Relaxed structures: InBNSb

In InBNSb, one N atom in 7 was replaced by C, O or S. All runs used one cell of 28 atoms, in which the atoms and the lattice relaxed.

C substituting for N in InBNSb (R3m), 1 in 7, relaxed in PBEsol:
{"group": "R3", "cell": {"a": 9.545, "c": 18.194}, "sites": [["B", "3a", 0, 0, 0.6241], ["B", "9b", 0.0475, 0.237, 0.2855], ["B", "9b", 0.1424, 0.7134, 0.6181], ["C", "3a", 0, 0, 0.5381], ["In", "3a", 0, 0, 0.16], ["In", "9b", 0.0476, 0.2394, 0.8268], ["In", "9b", 0.1459, 0.7134, 0.1609], ["N", "9b", 0.0467, 0.2361, 0.2029], ["N", "9b", 0.144, 0.7131, 0.5356], ["Sb", "3a", 0, 0, 0.005], ["Sb", "9b", 0.0479, 0.2398, 0.6724], ["Sb", "9b", 0.1417, 0.7145, 0.0053]]}

O substituting for N in InBNSb (R3m), 1 in 7, relaxed in PBEsol:
{"group": "R3", "cell": {"a": 9.614, "c": 18.083}, "sites": [["B", "3a", 0, 0, 0.7658], ["B", "9b", 0.0472, 0.2377, 0.4298], ["B", "9b", 0.1429, 0.7132, 0.7628], ["In", "3a", 0, 0, 0.3035], ["In", "9b", 0.045, 0.2375, 0.9698], ["In", "9b", 0.1366, 0.7157, 0.3028], ["N", "9b", 0.0465, 0.2368, 0.3458], ["N", "9b", 0.1428, 0.7118, 0.6788], ["O", "3a", 0, 0, 0.6829], ["Sb", "3a", 0, 0, 0.1475], ["Sb", "9b", 0.0481, 0.2391, 0.8137], ["Sb", "9b", 0.1429, 0.714, 0.1467]]}

S substituting for N in InBNSb (R3m), 1 in 7, relaxed in PBEsol:
{"group": "R3", "cell": {"a": 9.715, "c": 18.202}, "sites": [["B", "3a", 0, 0, 0.9328], ["B", "9b", 0.0462, 0.8097, 0.6183], ["B", "9b", 0.1432, 0.4282, 0.9505], ["In", "3a", 0, 0, 0.4106], ["In", "9b", 0.0547, 0.7789, 0.0837], ["In", "9b", 0.1387, 0.4291, 0.4097], ["N", "9b", 0.0437, 0.8124, 0.7021], ["N", "9b", 0.1434, 0.4331, 0.0344], ["S", "3a", 0, 0, 0.0387], ["Sb", "3a", 0, 0, 0.5675], ["Sb", "9b", 0.0484, 0.8087, 0.2362], ["Sb", "9b", 0.139, 0.4232, 0.5653]]}
